Triclinic Nb2AsP from first principles

This crystal was derived from Nb2AsP (Cc; itself made from NbP by substitution) by rearranging the P and As atoms into a pattern of space group P1.

Structure relaxed by r2SCAN in the program VASP. Relaxed separately: PBEsol (VASP) and the machine-learned potential PET-MAD-S 1.6.

Computing times, on virtual CPUs of a shared Intel Xeon server
Method | k-points | One run
r2SCAN (VASP) | 5×5×5 | not given
r2SCAN (GPAW) | 5×5×5 | 11 min on 8 CPUs
PBEsol (VASP) | 5×5×5 | not given
r2SCAN+rVV10 (VASP) | 5×5×5 | not given
HSE06 (VASP) | 3×3×3 | not given
PET-MAD-S 1.6 | n/a | under 1 s on 1 CPU
One run is the wall time to compute the 16-atom cell from scratch, at fixed geometry with those k-points, plus any analysis of its bands, orbitals and charges, which differs between methods.

The formation energy's elemental references include orthorhombic P.

Triclinic, P1 (No. 1), with a = 6.277 Å, b = 6.774 Å, c = 6.816 Å, α = 90.0°, β = 74.3°, γ = 74.4°
P (0.170, 0.834, 0.956), (0.670, 0.957, 0.332), (0.672, 0.958, 0.832), (0.670, 0.458, 0.833)
As (0.172, 0.333, 0.957), (0.173, 0.833, 0.459), (0.671, 0.460, 0.332), (0.169, 0.333, 0.457)
Nb (0.999, 0.629, 0.754), (0.507, 0.753, 0.115), (0.004, 0.633, 0.245), (0.508, 0.753, 0.631), (0.003, 0.117, 0.245), (0.513, 0.243, 0.625), (0.999, 0.123, 0.754), (0.512, 0.244, 0.119)

Method | Formation energy (eV/atom) | Volume per atom (Å³) | Bulk modulus (GPa)
r2SCAN | −0.945 | 16.74 | n/a
PBEsol | −0.922 | 16.33 | n/a
PET-MAD-S 1.6 | −0.946 | 16.76 | 162

It has no band gap in r2SCAN.

At 0 K, PET-MAD-S 1.6 finds no imaginary vibration at the zone centre. In r2SCAN another ordering, of space group Cc, lies 2 meV/atom lower.